Relaxed structures: Fe2As

One point defect at a time was put into Fe2As: Fe vacancy (12-fold site); As vacancy. The perfect cell has 24 atoms. Its lattice was held, and the atoms relaxed.

A neutral Fe vacancy (12-fold site) in Fe2As (P4/nmm), 24-atom cell, spin-polarized, relaxed in PBE (VASP):
{"group": "I-4m2", "cell": {"a": 7.34, "c": 11.568}, "sites": [["As", "8i", 0, 0.24, 0.8785], ["As", "8i", 0, 0.242, 0.3614], ["Fe", "2b", 0, 0, 0.5], ["Fe", "4f", 0, 0.5, 0.0101], ["Fe", "8g", 0.2451, 0.2451, 0.5], ["Fe", "8i", 0, 0.2401, 0.1513], ["Fe", "8i", 0, 0.2777, 0.6655]]}
